Relaxed structures: Mn2RuGa

Hydrostatic pressure was applied to Mn2RuGa. The atoms and the lattice relaxed at each pressure.

Mn2RuGa (P4/mmm), spin-polarized, relaxed in r2SCAN (VASP):
{"group": "P4/mmm", "cell": {"a": 3.694, "c": 4.03}, "sites": [["Ga", "1c", 0.5, 0.5, 0], ["Mn", "2e", 0, 0.5, 0.5], ["Ru", "1a", 0, 0, 0]]}

Mn2RuGa (P4/mmm), spin-polarized, relaxed in PBEsol (VASP):
{"group": "P4/mmm", "cell": {"a": 3.603, "c": 3.967}, "sites": [["Ga", "1c", 0.5, 0.5, 0], ["Mn", "2e", 0, 0.5, 0.5], ["Ru", "1a", 0, 0, 0]]}

Mn2RuGa (P4/mmm), at 2 GPa, spin-polarized, relaxed in r2SCAN (VASP):
{"group": "P4/mmm", "cell": {"a": 3.678, "c": 4.013}, "sites": [["Ga", "1c", 0.5, 0.5, 0], ["Mn", "2e", 0, 0.5, 0.5], ["Ru", "1a", 0, 0, 0]]}

Mn2RuGa (P4/mmm), at 2 GPa, spin-polarized, relaxed in PBEsol (VASP):
{"group": "P4/mmm", "cell": {"a": 3.589, "c": 3.952}, "sites": [["Ga", "1c", 0.5, 0.5, 0], ["Mn", "2e", 0, 0.5, 0.5], ["Ru", "1a", 0, 0, 0]]}

Mn2RuGa (P4/mmm), at 4 GPa, spin-polarized, relaxed in r2SCAN (VASP):
{"group": "P4/mmm", "cell": {"a": 3.663, "c": 3.997}, "sites": [["Ga", "1c", 0.5, 0.5, 0], ["Mn", "2e", 0, 0.5, 0.5], ["Ru", "1a", 0, 0, 0]]}

Mn2RuGa (P4/mmm), at 4 GPa, spin-polarized, relaxed in PBEsol (VASP):
{"group": "P4/mmm", "cell": {"a": 3.576, "c": 3.939}, "sites": [["Ga", "1c", 0.5, 0.5, 0], ["Mn", "2e", 0, 0.5, 0.5], ["Ru", "1a", 0, 0, 0]]}

Mn2RuGa (P4/mmm), at 8 GPa, spin-polarized, relaxed in r2SCAN (VASP):
{"group": "P4/mmm", "cell": {"a": 3.635, "c": 3.967}, "sites": [["Ga", "1c", 0.5, 0.5, 0], ["Mn", "2e", 0, 0.5, 0.5], ["Ru", "1a", 0, 0, 0]]}

Mn2RuGa (P4/mmm), at 8 GPa, spin-polarized, relaxed in PBEsol (VASP):
{"group": "P4/mmm", "cell": {"a": 3.551, "c": 3.914}, "sites": [["Ga", "1c", 0.5, 0.5, 0], ["Mn", "2e", 0, 0.5, 0.5], ["Ru", "1a", 0, 0, 0]]}
